Relaxed structures: KFeF6

In KFeF6, every K atom was replaced by Li, Na, Rb or Cs. Each began in the structure of KFeF6, and the atoms and the lattice relaxed within its symmetry.

KFeF6 (R-3), spin-polarized, relaxed in WC (GPAW):
{"group": "R-3", "cell": {"a": 7.371, "c": 7.081}, "sites": [["F", "18f", 0.0734, 0.2206, 0.6465], ["Fe", "3b", 0, 0, 0.5], ["K", "3a", 0, 0, 0]]}

KFeF6 (R-3), spin-polarized, relaxed in MS1 (VASP):
{"group": "R-3", "cell": {"a": 7.418, "c": 7.223}, "sites": [["F", "18f", 0.0757, 0.2193, 0.6431], ["Fe", "3b", 0, 0, 0.5], ["K", "3a", 0, 0, 0]]}

LiFeF6 (R-3), spin-polarized, relaxed in r2SCAN (VASP):
{"group": "R-3", "cell": {"a": 8.071, "c": 5.26}, "sites": [["F", "18f", 0.023, 0.1836, 0.7035], ["Fe", "3b", 0, 0, 0.5], ["Li", "3a", 0, 0, 0]]}

LiFeF6 (R-3), spin-polarized, relaxed in MS1 (VASP):
{"group": "R-3", "cell": {"a": 8.409, "c": 5.265}, "sites": [["F", "18f", 0.0228, 0.177, 0.7041], ["Fe", "3b", 0, 0, 0.5], ["Li", "3a", 0, 0, 0]]}

NaFeF6 (R-3), spin-polarized, unstable to distortion according to a learned potential, relaxed in r2SCAN (VASP):
{"group": "R-3", "cell": {"a": 7.056, "c": 6.519}, "sites": [["F", "18f", 0.0745, 0.2276, 0.6597], ["Fe", "3b", 0, 0, 0.5], ["Na", "3a", 0, 0, 0]]}

NaFeF6 (R-3), spin-polarized, unstable to distortion according to a learned potential, relaxed in MS1 (VASP):
{"group": "R-3", "cell": {"a": 7.242, "c": 6.592}, "sites": [["F", "18f", 0.0902, 0.2254, 0.6582], ["Fe", "3b", 0, 0, 0.5], ["Na", "3a", 0, 0, 0]]}

RbFeF6 (R-3), spin-polarized, relaxed in r2SCAN (VASP):
{"group": "R-3", "cell": {"a": 7.402, "c": 7.363}, "sites": [["F", "18f", 0.0555, 0.2149, 0.6394], ["Fe", "3b", 0, 0, 0.5], ["Rb", "3a", 0, 0, 0]]}

RbFeF6 (R-3), spin-polarized, relaxed in MS1 (VASP):
{"group": "R-3", "cell": {"a": 7.643, "c": 7.525}, "sites": [["F", "18f", 0.0986, 0.2163, 0.637], ["Fe", "3b", 0, 0, 0.5], ["Rb", "3a", 0, 0, 0]]}

CsFeF6 (R-3), spin-polarized, relaxed in WC (GPAW):
{"group": "R-3", "cell": {"a": 7.725, "c": 7.712}, "sites": [["Cs", "3a", 0, 0, 0], ["F", "18f", 0.0606, 0.2092, 0.6337], ["Fe", "3b", 0, 0, 0.5]]}

CsFeF6 (R-3), spin-polarized, relaxed in r2SCAN (VASP):
{"group": "R-3", "cell": {"a": 7.631, "c": 7.784}, "sites": [["Cs", "3a", 0, 0, 0], ["F", "18f", 0.0464, 0.2067, 0.6315], ["Fe", "3b", 0, 0, 0.5]]}

CsFeF6 (R-3), spin-polarized, relaxed in MS1 (VASP):
{"group": "R-3", "cell": {"a": 7.909, "c": 7.949}, "sites": [["Cs", "3a", 0, 0, 0], ["F", "18f", 0.0937, 0.2093, 0.6294], ["Fe", "3b", 0, 0, 0.5]]}

RbFeF6 (R-3), held on the lattice of KFeF6, spin-polarized, relaxed in PBEsol (VASP):
{"group": "R-3", "cell": {"a": 7.357, "c": 7.102}, "sites": [["F", "18f", 0.0575, 0.2168, 0.6442], ["Fe", "3b", 0, 0, 0.5], ["Rb", "3a", 0, 0, 0]]}

RbFeF6 (R-3), held on the lattice of KFeF6, spin-polarized, relaxed in r2SCAN (VASP):
{"group": "R-3", "cell": {"a": 7.246, "c": 7.057}, "sites": [["F", "18f", 0.0509, 0.2178, 0.6448], ["Fe", "3b", 0, 0, 0.5], ["Rb", "3a", 0, 0, 0]]}

RbFeF6 (R-3), held on the lattice of KFeF6, spin-polarized, relaxed in MS1 (VASP):
{"group": "R-3", "cell": {"a": 7.418, "c": 7.221}, "sites": [["F", "18f", 0.0571, 0.2154, 0.6421], ["Fe", "3b", 0, 0, 0.5], ["Rb", "3a", 0, 0, 0]]}
